Relaxed structures: Hf4Ti3CN6

The amount of Mo in Hf4Ti3CN6 was varied, by putting it in place of one Hf atom (site 4 of 4) in cells of 42 and 14 atoms. In each cell the atoms and the lattice relaxed.

Hf4Ti3CN6 (R3m), relaxed in rev-vdW-DF2 (CP2K):
{"group": "R3m", "cell": {"a": 3.145, "c": 53.117}, "sites": [["C", "3a", 0, 0, 0.2163], ["Hf", "3a", 0, 0, 0.1405], ["Hf", "3a", 0, 0, 0.2867], ["Hf", "3a", 0, 0, 0.7139], ["Hf", "3a", 0, 0, 0.8586], ["N", "3a", 0, 0, 0.0711], ["N", "3a", 0, 0, 0.3567], ["N", "3a", 0, 0, 0.4988], ["N", "3a", 0, 0, 0.6439], ["N", "3a", 0, 0, 0.7838], ["N", "3a", 0, 0, 0.9297], ["Ti", "3a", 0, 0, 0.0004], ["Ti", "3a", 0, 0, 0.4279], ["Ti", "3a", 0, 0, 0.5718]]}

Mo substituting for Hf (site 4 of 4) in Hf4Ti3CN6 (R3m), 8.33% Mo, relaxed in r2SCAN (our DFT code):
42
Lattice="-4.7097 -2.7192 0.0001 4.7095 -2.7188 -0.0001 1.5695 0.9062 17.7279" pbc="T T T"
Ti -1.473 -2.663 0.075
Ti 1.471 -2.66 0.075
Ti 0.002 -0.115 0.075
N 0 -3.714 1.171
N 3.062 -3.581 1.171
N 1.648 -0.861 1.173
Mo 0 -1.812 2.287
Hf -3.139 -1.813 2.512
Hf 3.14 -1.812 2.512
N -1.554 -2.71 3.726
N 1.555 -2.71 3.725
N 0 -0.017 3.725
Ti -0.001 -3.581 5.03
Ti -1.531 -0.929 5.03
Ti 1.532 -0.928 5.03
C -3.14 -1.812 6.196
C 0 -1.813 6.203
C 3.14 -1.813 6.196
Hf -1.568 -2.718 7.509
Hf 1.568 -2.718 7.509
Hf 0 -0.002 7.509
N 0 -3.625 8.927
N -1.57 -0.907 8.927
N 1.569 -0.907 8.927
Hf -3.14 -1.813 10.242
Hf 0 -1.812 10.25
Hf 3.139 -1.812 10.242
N -1.572 -2.72 11.511
N 1.57 -2.718 11.51
N 0.001 0 11.51
Ti 0 -3.626 12.724
Ti 3.139 -3.625 12.724
Ti 1.568 -0.907 12.715
N 1.569 -4.524 13.948
N -0.007 -1.817 13.948
N 3.145 -1.817 13.948
Hf -1.575 -2.722 15.223
Hf 1.569 -2.714 15.225
Hf 0.004 -0.003 15.225
N -0.002 -3.626 16.505
N -1.571 -0.908 16.505
N 1.57 -0.906 16.52

Mo substituting for Hf (site 4 of 4) in Hf4Ti3CN6 (R3m), 8.33% Mo, relaxed in PBEsol (our DFT code):
42
Lattice="-4.674 -2.6985 -0.0002 4.6738 -2.6981 0.0001 1.5585 0.8998 17.6296" pbc="T T T"
Ti -1.477 -2.651 0.055
Ti 1.474 -2.648 0.058
Ti 0.001 -0.098 0.058
N 0 -3.657 1.166
N 3.065 -3.568 1.166
N 1.608 -0.87 1.17
Mo -0.001 -1.799 2.34
Hf -3.115 -1.798 2.484
Hf 3.117 -1.798 2.484
N -1.542 -2.689 3.721
N 1.543 -2.69 3.72
N 0 -0.017 3.72
Ti -0.001 -3.562 4.986
Ti -1.527 -0.918 4.986
Ti 1.528 -0.916 4.986
C -3.115 -1.798 6.153
C 0 -1.799 6.153
C 3.117 -1.799 6.153
Hf -1.556 -2.697 7.473
Hf 1.557 -2.698 7.473
Hf 0 -0.001 7.473
N 0 -3.597 8.865
N -1.557 -0.9 8.865
N 1.558 -0.899 8.865
Hf -3.116 -1.799 10.182
Hf 0.001 -1.798 10.188
Hf 3.116 -1.798 10.182
N -1.558 -2.698 11.462
N 1.559 -2.698 11.462
N 0.001 0.001 11.462
Ti 1.557 -0.9 12.643
Ti 0.001 -3.598 12.655
Ti 3.116 -3.597 12.655
N 1.557 -4.489 13.857
N -0.007 -1.803 13.858
N 3.123 -1.803 13.857
Hf -1.566 -2.703 15.141
Hf 1.558 -2.689 15.145
Hf 0.008 -0.004 15.145
N -0.001 -3.598 16.434
N -1.558 -0.9 16.434
N 1.559 -0.899 16.443

Mo substituting for Hf (site 4 of 4) in Hf4Ti3CN6 (R3m), 8.33% Mo, relaxed in HSE06 (our DFT code):
42
Lattice="-4.6923 -2.7091 -0.0053 4.6968 -2.7169 0.0026 1.579 0.9116 17.6759" pbc="T T T"
Ti -1.478 -2.663 0.118
Ti 1.475 -2.591 0.065
Ti 0.061 -0.142 0.065
N 0 -3.703 1.144
N 3.057 -3.58 1.146
N -3.017 -3.551 1.183
Mo 0.014 -1.801 2.25
Hf 1.565 -4.521 2.508
Hf 3.131 -1.815 2.51
N -1.53 -2.693 3.711
N 1.556 -2.703 3.717
N 0.005 -0.015 3.717
Ti 0.012 -3.562 5.015
Ti -1.512 -0.923 5.015
Ti 1.533 -0.924 5.018
C 1.576 -4.516 6.16
C 0.009 -1.804 6.17
C 3.141 -1.808 6.163
Hf -1.552 -2.706 7.481
Hf 1.571 -2.709 7.482
Hf 0.006 0 7.482
N 0.009 -3.612 8.901
N -1.556 -0.9 8.901
N 1.57 -0.903 8.905
Hf 1.573 -4.515 10.208
Hf 0.013 -1.802 10.235
Hf 3.14 -1.811 10.21
N -1.566 -2.713 11.492
N 1.575 -2.713 11.482
N 4.702 -2.711 11.485
Ti 0.026 -3.651 12.687
Ti 3.115 -3.583 12.69
Ti 1.548 -0.916 12.679
N 1.562 -4.506 13.902
N 0.011 -1.803 13.893
N 3.142 -1.825 13.905
Hf -1.554 -2.707 15.127
Hf 1.58 -2.703 15.201
Hf 0.016 0.005 15.201
N -0.007 -3.596 16.46
N -1.551 -0.922 16.46
N 1.566 -0.906 16.478

Mo substituting for Hf (site 4 of 4) in Hf4Ti3CN6 (R3m), 25% Mo, relaxed in r2SCAN (our DFT code):
14
Lattice="1.5613 2.7043 0 -1.5613 2.7043 0 0 -1.8028 17.6201" pbc="T T T"
Ti 0 0 0.161
N 0 1.803 1.172
Mo 0 3.606 2.427
N 0 0 3.663
Ti 0 1.803 4.925
C 0 3.606 6.108
Hf 0 0 7.437
N 0 1.803 8.842
Hf 0 3.606 10.172
N 0 0 11.448
Ti 0 1.803 12.664
N 0 3.606 13.883
Hf 0 0 15.16
N 0 1.803 16.469

Mo substituting for Hf (site 4 of 4) in Hf4Ti3CN6 (R3m), 25% Mo, relaxed in PBEsol (our DFT code):
14
Lattice="1.5482 2.6816 0 -1.5482 2.6816 0 0 -1.7877 17.5439" pbc="T T T"
Ti 0 0 0.119
N 0 1.788 1.191
Mo 0 3.575 2.435
N 0 0 3.652
Ti 0 1.788 4.89
C 0 3.575 6.07
Hf 0 0 7.407
N 0 1.788 8.792
Hf 0 3.575 10.125
N 0 0 11.415
Ti 0 1.788 12.606
N 0 3.575 13.807
Hf 0 0 15.102
N 0 1.788 16.423

Mo substituting for Hf (site 4 of 4) in Hf4Ti3CN6 (R3m), 25% Mo, relaxed in HSE06 (our DFT code):
14
Lattice="1.551 2.6864 0 -1.551 2.6864 0 0 -1.7909 17.6166" pbc="T T T"
Ti 0 0 0.153
N 0 1.791 1.157
Mo 0 3.582 2.43
N 0 0 3.676
Ti 0 1.791 4.918
C 0 3.582 6.091
Hf 0 0 7.438
N 0 1.791 8.836
Hf 0 3.582 10.175
N 0 0 11.459
Ti 0 1.791 12.661
N 0 3.582 13.871
Hf 0 0 15.154
N 0 1.791 16.487

Mo substituting for Hf (site 4 of 4) in Hf4Ti3CN6 (R3m), 25% Mo, relaxed in rev-vdW-DF2 (CP2K):
14
Lattice="1.5603 2.7025 0 -1.5603 2.7025 0 0 -1.8017 17.6089" pbc="T T T"
Ti 0 0 0.122
N 0 1.802 1.176
Mo 0 3.603 2.439
N 0 0 3.676
Ti 0 1.802 4.93
C 0 3.603 6.118
Hf 0 0 7.447
N 0 1.802 8.838
Hf 0 3.603 10.166
N 0 0 11.431
Ti 0 1.802 12.648
N 0 3.603 13.875
Hf 0 0 15.145
N 0 1.802 16.446
